Relaxed structures: PtNi2

The outermost plane of Pt on both faces of a (110) film of PtNi2 was replaced by Fe, Pd or Au. The film has 12 atoms in its cell. They relaxed, at the in-plane lattice that an earlier step gave it.

A (110) film of PtNi2, about 8 Å thick ({100} on the underlying cubic axes), spin-polarized, relaxed in PBEsol (VASP):
12
Lattice="3.7384 0 0 -1.8692 5.1842 0 0 0 18.6076" pbc="T T F"
Pt 1.869 0 6.49
Ni 0 1.814 6.619
Ni 1.869 3.37 6.619
Pt 0 0 8.36
Ni 1.869 1.799 8.379
Ni 0 3.386 8.379
Pt 1.869 0 10.247
Ni 0 1.799 10.228
Ni 1.869 3.386 10.228
Ni 1.869 1.814 11.989
Ni 0 3.37 11.989
Pt 0 0 12.118

A (110) film of PtNi2, about 8 Å thick ({100} on the underlying cubic axes), with Fe for the outermost Pt, spin-polarized, relaxed in PBEsol (VASP):
12
Lattice="3.7384 0 0 -1.8692 5.1842 0 0 0 18.6293" pbc="T T F"
Fe 1.869 0 6.638
Ni 0 1.821 6.666
Ni 1.869 3.363 6.666
Pt 0 0 8.311
Ni 1.869 1.759 8.392
Ni 0 3.425 8.392
Ni 0 1.759 10.237
Ni 1.869 3.425 10.237
Pt 1.869 0 10.319
Fe 0 0 11.992
Ni 1.869 1.821 11.963
Ni 0 3.363 11.963

A (110) film of PtNi2, about 8 Å thick ({100} on the underlying cubic axes), with Pd for the outermost Pt, spin-polarized, relaxed in PBEsol (VASP):
12
Lattice="3.7384 0 0 -1.8692 5.1842 0 0 0 18.6293" pbc="T T F"
Pd 1.869 0 6.45
Ni 0 1.848 6.674
Ni 1.869 3.336 6.674
Pt 0 0 8.35
Ni 1.869 1.776 8.409
Ni 0 3.408 8.409
Ni 0 1.776 10.22
Ni 1.869 3.408 10.22
Pt 1.869 0 10.279
Ni 1.869 1.848 11.955
Ni 0 3.336 11.955
Pd 0 0 12.179

A (110) film of PtNi2, about 8 Å thick ({100} on the underlying cubic axes), with Au for the outermost Pt, spin-polarized, relaxed in PBEsol (VASP):
12
Lattice="3.7384 0 0 -1.8692 5.1842 0 0 0 18.6293" pbc="T T F"
Au 1.869 0 6.35
Ni 0 1.848 6.654
Ni 1.869 3.336 6.654
Pt 0 0 8.355
Ni 1.869 1.785 8.408
Ni 0 3.4 8.408
Ni 0 1.785 10.222
Ni 1.869 3.4 10.222
Pt 1.869 0 10.274
Ni 1.869 1.848 11.975
Ni 0 3.336 11.975
Au 0 0 12.28
